Relaxed structures: ScPtCuIn

In ScPtCuIn, every In atom was replaced by Zn, Ga or Tl. Each began in the structure of ScPtCuIn, and the atoms and the lattice relaxed within its symmetry.

ScPtCuIn (F-43m), unstable to distortion according to a learned potential, relaxed in PBEsol (VASP):
{"group": "F-43m", "cell": {"a": 6.432}, "sites": [["Cu", "4d", 0.25, 0.25, 0.75], ["In", "4b", 0, 0, 0.5], ["Pt", "4c", 0.25, 0.25, 0.25], ["Sc", "4a", 0, 0, 0]]}

ScPtCuIn (F-43m), unstable to distortion according to a learned potential, relaxed in vdW-DF3-opt1 (Quantum ESPRESSO):
{"group": "F-43m", "cell": {"a": 6.438}, "sites": [["Cu", "4d", 0.25, 0.25, 0.75], ["In", "4b", 0, 0, 0.5], ["Pt", "4c", 0.25, 0.25, 0.25], ["Sc", "4a", 0, 0, 0]]}

ScPtCuIn (F-43m), unstable to distortion according to a learned potential, relaxed in LDA (our DFT code):
{"group": "F-43m", "cell": {"a": 6.362}, "sites": [["Cu", "4d", 0.25, 0.25, 0.75], ["In", "4b", 0, 0, 0.5], ["Pt", "4c", 0.25, 0.25, 0.25], ["Sc", "4a", 0, 0, 0]]}

ScPtCuIn (F-43m), unstable to distortion according to a learned potential, relaxed in r2SCAN+SOC (our DFT code):
{"group": "F-43m", "cell": {"a": 6.467}, "sites": [["Cu", "4d", 0.25, 0.25, 0.75], ["In", "4b", 0, 0, 0.5], ["Pt", "4c", 0.25, 0.25, 0.25], ["Sc", "4a", 0, 0, 0]]}

ScPtCuIn (F-43m), unstable to distortion according to a learned potential, relaxed in HSE06 (our DFT code):
{"group": "F-43m", "cell": {"a": 6.49}, "sites": [["Cu", "4d", 0.25, 0.25, 0.75], ["In", "4b", 0, 0, 0.5], ["Pt", "4c", 0.25, 0.25, 0.25], ["Sc", "4a", 0, 0, 0]]}

ScPtCuZn (F-43m), unstable to distortion according to a learned potential, relaxed in PBEsol (VASP):
{"group": "F-43m", "cell": {"a": 6.219}, "sites": [["Cu", "4d", 0.25, 0.25, 0.75], ["Pt", "4c", 0.25, 0.25, 0.25], ["Sc", "4a", 0, 0, 0], ["Zn", "4b", 0, 0, 0.5]]}

ScPtCuZn (F-43m), unstable to distortion according to a learned potential, relaxed in vdW-DF3-opt1 (Quantum ESPRESSO):
{"group": "F-43m", "cell": {"a": 6.219}, "sites": [["Cu", "4d", 0.25, 0.25, 0.75], ["Pt", "4c", 0.25, 0.25, 0.25], ["Sc", "4a", 0, 0, 0], ["Zn", "4b", 0, 0, 0.5]]}

ScPtCuZn (F-43m), unstable to distortion according to a learned potential, relaxed in LDA (our DFT code):
{"group": "F-43m", "cell": {"a": 6.145}, "sites": [["Cu", "4d", 0.25, 0.25, 0.75], ["Pt", "4c", 0.25, 0.25, 0.25], ["Sc", "4a", 0, 0, 0], ["Zn", "4b", 0, 0, 0.5]]}

ScPtCuZn (F-43m), unstable to distortion according to a learned potential, relaxed in r2SCAN+SOC (our DFT code):
{"group": "F-43m", "cell": {"a": 6.248}, "sites": [["Cu", "4d", 0.25, 0.25, 0.75], ["Pt", "4c", 0.25, 0.25, 0.25], ["Sc", "4a", 0, 0, 0], ["Zn", "4b", 0, 0, 0.5]]}

ScPtCuZn (F-43m), unstable to distortion according to a learned potential, relaxed in HSE06 (our DFT code):
{"group": "F-43m", "cell": {"a": 6.293}, "sites": [["Cu", "4d", 0.25, 0.25, 0.75], ["Pt", "4c", 0.25, 0.25, 0.25], ["Sc", "4a", 0, 0, 0], ["Zn", "4b", 0, 0, 0.5]]}

ScPtCuGa (F-43m), unstable to distortion according to a learned potential, relaxed in PBEsol (VASP):
{"group": "F-43m", "cell": {"a": 6.234}, "sites": [["Cu", "4d", 0.25, 0.25, 0.75], ["Ga", "4b", 0, 0, 0.5], ["Pt", "4c", 0.25, 0.25, 0.25], ["Sc", "4a", 0, 0, 0]]}

ScPtCuGa (F-43m), unstable to distortion according to a learned potential, relaxed in vdW-DF3-opt1 (Quantum ESPRESSO):
{"group": "F-43m", "cell": {"a": 6.24}, "sites": [["Cu", "4d", 0.25, 0.25, 0.75], ["Ga", "4b", 0, 0, 0.5], ["Pt", "4c", 0.25, 0.25, 0.25], ["Sc", "4a", 0, 0, 0]]}

ScPtCuGa (F-43m), unstable to distortion according to a learned potential, relaxed in LDA (our DFT code):
{"group": "F-43m", "cell": {"a": 6.166}, "sites": [["Cu", "4d", 0.25, 0.25, 0.75], ["Ga", "4b", 0, 0, 0.5], ["Pt", "4c", 0.25, 0.25, 0.25], ["Sc", "4a", 0, 0, 0]]}

ScPtCuGa (F-43m), unstable to distortion according to a learned potential, relaxed in r2SCAN+SOC (our DFT code):
{"group": "F-43m", "cell": {"a": 6.261}, "sites": [["Cu", "4d", 0.25, 0.25, 0.75], ["Ga", "4b", 0, 0, 0.5], ["Pt", "4c", 0.25, 0.25, 0.25], ["Sc", "4a", 0, 0, 0]]}

ScPtCuGa (F-43m), unstable to distortion according to a learned potential, relaxed in HSE06 (our DFT code):
{"group": "F-43m", "cell": {"a": 6.29}, "sites": [["Cu", "4d", 0.25, 0.25, 0.75], ["Ga", "4b", 0, 0, 0.5], ["Pt", "4c", 0.25, 0.25, 0.25], ["Sc", "4a", 0, 0, 0]]}

ScPtCuTl (F-43m), unstable to distortion according to a learned potential, relaxed in PBEsol (VASP):
{"group": "F-43m", "cell": {"a": 6.49}, "sites": [["Cu", "4d", 0.25, 0.25, 0.75], ["Pt", "4c", 0.25, 0.25, 0.25], ["Sc", "4a", 0, 0, 0], ["Tl", "4b", 0, 0, 0.5]]}

ScPtCuTl (F-43m), unstable to distortion according to a learned potential, relaxed in vdW-DF3-opt1 (Quantum ESPRESSO):
{"group": "F-43m", "cell": {"a": 6.505}, "sites": [["Cu", "4d", 0.25, 0.25, 0.75], ["Pt", "4c", 0.25, 0.25, 0.25], ["Sc", "4a", 0, 0, 0], ["Tl", "4b", 0, 0, 0.5]]}

ScPtCuTl (F-43m), unstable to distortion according to a learned potential, relaxed in LDA (our DFT code):
{"group": "F-43m", "cell": {"a": 6.421}, "sites": [["Cu", "4d", 0.25, 0.25, 0.75], ["Pt", "4c", 0.25, 0.25, 0.25], ["Sc", "4a", 0, 0, 0], ["Tl", "4b", 0, 0, 0.5]]}

ScPtCuTl (F-43m), unstable to distortion according to a learned potential, relaxed in r2SCAN+SOC (our DFT code):
{"group": "F-43m", "cell": {"a": 6.52}, "sites": [["Cu", "4d", 0.25, 0.25, 0.75], ["Pt", "4c", 0.25, 0.25, 0.25], ["Sc", "4a", 0, 0, 0], ["Tl", "4b", 0, 0, 0.5]]}

ScPtCuTl (F-43m), unstable to distortion according to a learned potential, relaxed in HSE06 (our DFT code):
{"group": "F-43m", "cell": {"a": 6.544}, "sites": [["Cu", "4d", 0.25, 0.25, 0.75], ["Pt", "4c", 0.25, 0.25, 0.25], ["Sc", "4a", 0, 0, 0], ["Tl", "4b", 0, 0, 0.5]]}
